Relaxed structures: K2HF

In K2HF, one K atom in 16 (next to 4 F and 2 H) was replaced by Sr, Cs or Ba. All runs used one cell of 32 atoms, in which the atoms and the lattice relaxed.

K2HF (P4/mmm), relaxed in r2SCAN:
{"group": "P4/mmm", "cell": {"a": 3.851, "c": 5.437}, "sites": [["F", "1c", 0.5, 0.5, 0], ["H", "1b", 0, 0, 0.5], ["K", "1a", 0, 0, 0], ["K", "1d", 0.5, 0.5, 0.5]]}

K2HF (P4/mmm), relaxed in r2SCAN+D3(BJ):
{"group": "P4/mmm", "cell": {"a": 3.82, "c": 5.394}, "sites": [["F", "1c", 0.5, 0.5, 0], ["H", "1b", 0, 0, 0.5], ["K", "1a", 0, 0, 0], ["K", "1d", 0.5, 0.5, 0.5]]}

K2HF (P4/mmm), relaxed in HSEsol:
{"group": "P4/mmm", "cell": {"a": 3.823, "c": 5.394}, "sites": [["F", "1c", 0.5, 0.5, 0], ["H", "1b", 0, 0, 0.5], ["K", "1a", 0, 0, 0], ["K", "1d", 0.5, 0.5, 0.5]]}

K2HF (P4/mmm), relaxed in HSE06:
{"group": "P4/mmm", "cell": {"a": 3.882, "c": 5.478}, "sites": [["F", "1c", 0.5, 0.5, 0], ["H", "1b", 0, 0, 0.5], ["K", "1a", 0, 0, 0], ["K", "1d", 0.5, 0.5, 0.5]]}

Sr substituting for K (next to 4 F and 2 H) in K2HF (P4/mmm), 1 in 16, relaxed in r2SCAN:
{"group": "I4/mmm", "cell": {"a": 10.99, "c": 10.989}, "sites": [["F", "8i", 0, 0.2237, 0], ["F", "8j", 0, 0.25, 0.5], ["H", "4d", 0, 0.5, 0.25], ["H", "4e", 0, 0, 0.2313], ["H", "8f", 0.25, 0.25, 0.25], ["K", "2b", 0, 0, 0.5], ["K", "4c", 0, 0.5, 0], ["K", "8h", 0.2485, 0.2485, 0.5], ["K", "16n", 0, 0.2509, 0.2539], ["Sr", "2a", 0, 0, 0]]}

Sr substituting for K (next to 4 F and 2 H) in K2HF (P4/mmm), 1 in 16, relaxed in PBEsol:
{"group": "I4/mmm", "cell": {"a": 10.937, "c": 10.935}, "sites": [["F", "8i", 0, 0.2227, 0], ["F", "8j", 0, 0.2503, 0.5], ["H", "4d", 0, 0.5, 0.25], ["H", "4e", 0, 0, 0.232], ["H", "8f", 0.25, 0.25, 0.25], ["K", "2b", 0, 0, 0.5], ["K", "4c", 0, 0.5, 0], ["K", "8h", 0.2487, 0.2487, 0.5], ["K", "16n", 0, 0.2507, 0.254], ["Sr", "2a", 0, 0, 0]]}

Sr substituting for K (next to 4 F and 2 H) in K2HF (P4/mmm), 1 in 16, relaxed in r2SCAN+D3(BJ):
{"group": "I4/mmm", "cell": {"a": 10.896, "c": 10.899}, "sites": [["F", "8i", 0, 0.2255, 0], ["F", "8j", 0, 0.25, 0.5], ["H", "4d", 0, 0.5, 0.25], ["H", "4e", 0, 0, 0.2318], ["H", "8f", 0.25, 0.25, 0.25], ["K", "2b", 0, 0, 0.5], ["K", "4c", 0, 0.5, 0], ["K", "8h", 0.2483, 0.2483, 0.5], ["K", "16n", 0, 0.2511, 0.2537], ["Sr", "2a", 0, 0, 0]]}

Cs substituting for K (next to 4 F and 2 H) in K2HF (P4/mmm), 1 in 16, relaxed in r2SCAN:
{"group": "I4/mmm", "cell": {"a": 11.004, "c": 10.99}, "sites": [["Cs", "2a", 0, 0, 0], ["F", "8i", 0, 0.2629, 0], ["F", "8j", 0, 0.2499, 0.5], ["H", "4d", 0, 0.5, 0.25], ["H", "4e", 0, 0, 0.2648], ["H", "8f", 0.25, 0.25, 0.25], ["K", "2b", 0, 0, 0.5], ["K", "4c", 0, 0.5, 0], ["K", "8h", 0.2467, 0.2467, 0.5], ["K", "16n", 0, 0.2521, 0.2525]]}

Cs substituting for K (next to 4 F and 2 H) in K2HF (P4/mmm), 1 in 16, relaxed in PBEsol:
{"group": "I4/mmm", "cell": {"a": 10.944, "c": 10.93}, "sites": [["Cs", "2a", 0, 0, 0], ["F", "8i", 0, 0.2618, 0], ["F", "8j", 0, 0.2499, 0.5], ["H", "4d", 0, 0.5, 0.25], ["H", "4e", 0, 0, 0.2641], ["H", "8f", 0.25, 0.25, 0.25], ["K", "2b", 0, 0, 0.5], ["K", "4c", 0, 0.5, 0], ["K", "8h", 0.2468, 0.2468, 0.5], ["K", "16n", 0, 0.252, 0.2525]]}

Cs substituting for K (next to 4 F and 2 H) in K2HF (P4/mmm), 1 in 16, relaxed in r2SCAN+D3(BJ):
{"group": "I4/mmm", "cell": {"a": 10.919, "c": 10.9}, "sites": [["Cs", "2a", 0, 0, 0], ["F", "8i", 0, 0.2629, 0], ["F", "8j", 0, 0.25, 0.5], ["H", "4d", 0, 0.5, 0.25], ["H", "4e", 0, 0, 0.2649], ["H", "8f", 0.25, 0.25, 0.25], ["K", "2b", 0, 0, 0.5], ["K", "4c", 0, 0.5, 0], ["K", "8h", 0.2469, 0.2469, 0.5], ["K", "16n", 0, 0.252, 0.2524]]}

Cs substituting for K (next to 4 F and 2 H) in K2HF (P4/mmm), 1 in 16, relaxed in HSEsol:
{"group": "I4/mmm", "cell": {"a": 10.915, "c": 10.905}, "sites": [["Cs", "2a", 0, 0, 0], ["F", "8i", 0, 0.2622, 0], ["F", "8j", 0, 0.2499, 0.5], ["H", "4d", 0, 0.5, 0.25], ["H", "4e", 0, 0, 0.2642], ["H", "8f", 0.25, 0.25, 0.25], ["K", "2b", 0, 0, 0.5], ["K", "4c", 0, 0.5, 0], ["K", "8h", 0.2467, 0.2467, 0.5], ["K", "16n", 0, 0.2521, 0.2526]]}

Cs substituting for K (next to 4 F and 2 H) in K2HF (P4/mmm), 1 in 16, relaxed in HSE06:
{"group": "I4/mmm", "cell": {"a": 11.087, "c": 11.077}, "sites": [["Cs", "2a", 0, 0, 0], ["F", "8i", 0, 0.2623, 0], ["F", "8j", 0, 0.2499, 0.5], ["H", "4d", 0, 0.5, 0.25], ["H", "4e", 0, 0, 0.2641], ["H", "8f", 0.25, 0.25, 0.25], ["K", "2b", 0, 0, 0.5], ["K", "4c", 0, 0.5, 0], ["K", "8h", 0.2466, 0.2466, 0.5], ["K", "16n", 0, 0.2523, 0.2527]]}

Ba substituting for K (next to 4 F and 2 H) in K2HF (P4/mmm), 1 in 16, spin-polarized, relaxed in r2SCAN:
{"group": "I4/mmm", "cell": {"a": 10.995, "c": 10.919}, "sites": [["Ba", "2a", 0, 0, 0], ["F", "8i", 0, 0.2467, 0], ["F", "8j", 0, 0.251, 0.5], ["H", "4d", 0, 0.5, 0.25], ["H", "4e", 0, 0, 0.2472], ["H", "8f", 0.25, 0.25, 0.25], ["K", "2b", 0, 0, 0.5], ["K", "4c", 0, 0.5, 0], ["K", "8h", 0.247, 0.247, 0.5], ["K", "16n", 0, 0.2527, 0.2535]]}

Ba substituting for K (next to 4 F and 2 H) in K2HF (P4/mmm), 1 in 16, spin-polarized, relaxed in PBEsol:
{"group": "I4/mmm", "cell": {"a": 10.945, "c": 10.846}, "sites": [["Ba", "2a", 0, 0, 0], ["F", "8i", 0, 0.2436, 0], ["F", "8j", 0, 0.2516, 0.5], ["H", "4d", 0, 0.5, 0.25], ["H", "4e", 0, 0, 0.2469], ["H", "8f", 0.25, 0.25, 0.25], ["K", "2b", 0, 0, 0.5], ["K", "4c", 0, 0.5, 0], ["K", "8h", 0.2471, 0.2471, 0.5], ["K", "16n", 0, 0.2524, 0.2534]]}

Ba substituting for K (next to 4 F and 2 H) in K2HF (P4/mmm), 1 in 16, spin-polarized, relaxed in r2SCAN+D3(BJ):
{"group": "I4/mmm", "cell": {"a": 10.906, "c": 10.826}, "sites": [["Ba", "2a", 0, 0, 0], ["F", "8i", 0, 0.2487, 0], ["F", "8j", 0, 0.251, 0.5], ["H", "4d", 0, 0.5, 0.25], ["H", "4e", 0, 0, 0.2483], ["H", "8f", 0.25, 0.25, 0.25], ["K", "2b", 0, 0, 0.5], ["K", "4c", 0, 0.5, 0], ["K", "8h", 0.2473, 0.2473, 0.5], ["K", "16n", 0, 0.2527, 0.2532]]}
